Crystal record: Fe2Ni12GaGe (I4/mmm)

Fe2Ni12GaGe was derived from FeNi6Ga (P4/mmm) by replacing 50% of the Ga by Al in an ordered pattern, then replacing Al by Ge.

Quantum ESPRESSO relaxed the cell in PBEsol, with GBRV 1.5 ultrasoft PBEsol pseudopotentials, cutoffs of 60 Ry for the orbitals and 480 Ry for the density, and Gaussian smearing of 0.1 eV. That geometry also served for r2SCAN (VASP). A copy was also relaxed with the machine-learned potential PET-OMat-S.

Computing times, on virtual CPUs of a shared Intel Xeon server
Method | k-points | One run
PBEsol (Quantum ESPRESSO) | 6×6×6 | 14 min on 16 CPUs
r2SCAN (VASP) | 6×6×6 | not given
PET-OMat-S | n/a | under 1 s on 1 CPU
PBEsol+DMFT (w2dynamics) | 8×8×8 | not given
One run is the wall time to compute the 16-atom cell from scratch, at fixed geometry with those k-points, plus any analysis of its bands, orbitals and charges, which differs between methods. DMFT's k-points and times are for primitive cells, which can have fewer atoms, and one run covers its bands and all the iterations of its loop.

The density of states is a broadened average over interpolated bands, and can be 20% or more from the value at the Fermi level itself. The spins were started parallel, and another order may lie lower.

Tetragonal, I4/mmm (No. 139), with a = 4.968 Å, c = 13.995 Å
Fe 4e (0, 0, 0.2508)
Ni 4d (0, 1/2, 1/4), 4c (0, 1/2, 0), 16m (0.249, 0.249, 0.1275)
Ge 2a (0, 0, 0)
Ga 2b (0, 0, 1/2)

Property | PBEsol | PET-OMat-S | r2SCAN
Formation energy (eV/atom) | −0.198 | −0.178 | n/a
Spin moment per atom (μB) | 0.69 | n/a | 0.78
Volume per atom (Å³) | 10.80 | 11.19 | n/a
Bulk modulus (GPa) | n/a | 183 | n/a
Density of states within 0.4 eV of E_F (states/eV per atom) | 0.79 | n/a | 0.56

It has no band gap in PBEsol, and the states at the Fermi level are mainly Ni d. Dynamical mean-field theory (PBEsol+DMFT in w2dynamics; U = 6.6 eV and J = 0.82 eV on Fe d; U = 8.5 eV and J = 0.93 eV on Ni d) describes the paramagnet at 600 K. Such results depend on U and J. The paramagnet is a bad metal, in which d electrons of Fe scatter too strongly to form quasiparticles, so it has no mass enhancement. It has unscreened d moments of up to 2.5 μB.

At 0 K, PET-OMat-S finds no imaginary vibration in a supercell of 64 atoms.